Relaxed structures: Ca4Au3Sb

One point defect at a time was put into Ca4Au3Sb: Ca vacancy; Au vacancy (14-fold site). The perfect cell has 32 atoms. Its lattice was held, and the atoms relaxed.

A neutral Ca vacancy in Ca4Au3Sb (I4/mmm), 32-atom cell, relaxed in r2SCAN:
31
Lattice="-5.2362 5.2362 0 5.2362 5.2362 0 0 5.2362 -14.4643" pbc="T T T"
Au -0.013 5.236 -14.282
Au 0.013 10.472 -14.282
Ca 0 7.854 -12.603
Ca -2.618 10.472 -12.587
Ca 2.618 10.472 -12.57
Ca 0 13.091 -12.603
Au 0.034 5.236 -10.878
Au -0.034 10.472 -10.878
Au 2.618 7.784 -10.765
Au -2.618 7.924 -10.765
Ca 0 7.854 -9.052
Ca 2.618 10.472 -9.112
Ca 0 13.09 -9.052
Ca -2.618 10.472 -8.924
Au -2.618 7.755 -7.513
Au 2.618 7.953 -7.513
Sb 0.059 5.236 -7.123
Sb -0.059 10.472 -7.123
Ca -2.618 5.236 -5.542
Ca 0 2.618 -5.345
Ca 0 7.854 -5.345
Au -2.618 7.474 -3.557
Au 2.618 8.234 -3.557
Au -0.35 5.236 -3.517
Au 0.35 10.472 -3.517
Ca 2.618 5.236 -2.623
Ca 0 2.618 -1.816
Ca 0 7.854 -1.816
Ca -2.618 5.236 -1.578
Sb 2.618 2.827 -0.108
Sb 2.618 7.645 -0.108

A neutral Ca vacancy in Ca4Au3Sb (I4/mmm), 32-atom cell, relaxed in PBEsol:
31
Lattice="-5.163 5.163 0 5.163 5.163 0 0 5.163 -14.3577" pbc="T T T"
Ca 0 7.745 -12.527
Ca -2.582 10.326 -12.538
Ca 0 12.908 -12.527
Ca 2.582 10.326 -12.394
Au 0.062 5.163 -10.767
Au -0.062 10.326 -10.767
Au 2.582 7.669 -10.699
Au -2.582 7.82 -10.699
Ca 0 7.745 -8.98
Ca 2.582 10.326 -8.998
Ca 0 12.908 -8.98
Ca -2.582 10.326 -8.912
Au -2.582 7.691 -7.404
Au 2.582 7.798 -7.404
Sb 0.103 5.163 -7.065
Sb -0.103 10.326 -7.065
Ca -2.582 5.163 -5.516
Ca 0 2.582 -5.29
Ca 0 7.745 -5.29
Au -0.374 5.163 -3.483
Au -2.582 7.352 -3.496
Au 2.582 8.137 -3.496
Au 0.374 10.326 -3.483
Ca 2.582 5.163 -2.583
Ca 0 2.582 -1.791
Ca 0 7.745 -1.791
Ca -2.582 5.163 -1.513
Sb 2.582 2.82 -0.066
Sb 2.582 7.506 -0.066
Au 0.215 5.163 -0.041
Au 4.948 5.163 -0.041

A neutral Au vacancy (14-fold site) in Ca4Au3Sb (I4/mmm), 32-atom cell, relaxed in r2SCAN:
{"group": "I4/mmm", "cell": {"a": 7.405, "c": 28.929}, "sites": [["Au", "2b", 0, 0, 0.5], ["Au", "4d", 0, 0.5, 0.25], ["Au", "4e", 0, 0, 0.1212], ["Au", "4e", 0, 0, 0.3764], ["Au", "8g", 0, 0.5, 0.1285], ["Ca", "16m", 0.2455, 0.2455, 0.4341], ["Ca", "16m", 0.2491, 0.2491, 0.3138], ["Sb", "4c", 0, 0.5, 0], ["Sb", "4e", 0, 0, 0.2487]]}

A neutral Au vacancy (14-fold site) in Ca4Au3Sb (I4/mmm), 32-atom cell, relaxed in PBEsol:
{"group": "I4/mmm", "cell": {"a": 7.302, "c": 28.715}, "sites": [["Au", "2b", 0, 0, 0.5], ["Au", "4d", 0, 0.5, 0.25], ["Au", "4e", 0, 0, 0.1236], ["Au", "4e", 0, 0, 0.3757], ["Au", "8g", 0, 0.5, 0.127], ["Ca", "16m", 0.2464, 0.2464, 0.4343], ["Ca", "16m", 0.2489, 0.2489, 0.3139], ["Sb", "4c", 0, 0.5, 0], ["Sb", "4e", 0, 0, 0.2487]]}
